Trigonal Y4Zr3O12 from first principles

The starting structure is that of La4Ti3O12 (R-3), with La replaced by Y and Ti replaced by Zr.

We optimised the atoms and lattice with plane-wave HSE06 in VASP, keeping the symmetry. For comparison we relaxed it with r2SCAN (VASP), the machine-learned potential SevenNet-0+D3(BJ) and PBEsol (Quantum ESPRESSO).

Computing times, on virtual CPUs of a shared Intel Xeon server
Method | k-points | One run
HSE06 (VASP) | 2×2×2 | not given
PBEsol (Quantum ESPRESSO) | 5×5×5 | 4.1 min on 8 CPUs
r2SCAN (VASP) | 5×5×5 | not given
SevenNet-0+D3(BJ) | n/a | under 1 s on 1 CPU
One run is the wall time to compute the 19-atom cell from scratch, at fixed geometry with those k-points, plus any analysis of its bands, orbitals and charges, which differs between methods. Semilocal runs correct the energies, forces and stresses of HSE06 (VASP) for a coarse k-mesh, and a single run's time leaves them out.

The HSE06 k-mesh is coarse, which can put its gap about 0.1 eV off.

Property | HSE06 | r2SCAN | SevenNet-0+D3(BJ) | PBEsol
Band gap (eV) | 5.69 | 4.50 | n/a | 3.97
Formation energy (eV/atom) | −3.677 | −3.822 | −3.520 | −3.565
Volume per atom (Å³) | 12.86 | 12.92 | 13.03 | 12.69
Bulk modulus (GPa) | n/a | n/a | 132 | n/a
Harmonic-mean electron mass (m_e) | n/a | 0.988 | n/a | 0.935
Harmonic-mean hole mass (m_e) | n/a | 1.13 | n/a | 1.05

In HSE06 the gap is direct; the valence edge is mainly O p; the conduction edge is mainly Zr d.

At 0 K, SevenNet-0+D3(BJ) finds it unstable, with imaginary vibration in a supercell of 76 atoms (down to 29i cm⁻¹).

data_Y4Zr3O12
_symmetry_space_group_name_H-M 'R-3'
_symmetry_Int_Tables_number 148
_cell_length_a 5.627
_cell_length_b 5.627
_cell_length_c 26.731
_cell_angle_alpha 90
_cell_angle_beta 90
_cell_angle_gamma 120
loop_
_atom_site_label
_atom_site_fract_x
_atom_site_fract_y
_atom_site_fract_z
O1 0.0383 0.3086 0.2095
O2 0.0558 0.3362 0.0429
Y1 0 0 0.1465
Y2 0 0 0.2734
Zr1 0 0 0
Zr2 0 0 0.4219

Y has 6 O at 2.23 to 2.37 Å; Zr has 6 O at 2.09 to 2.12 Å.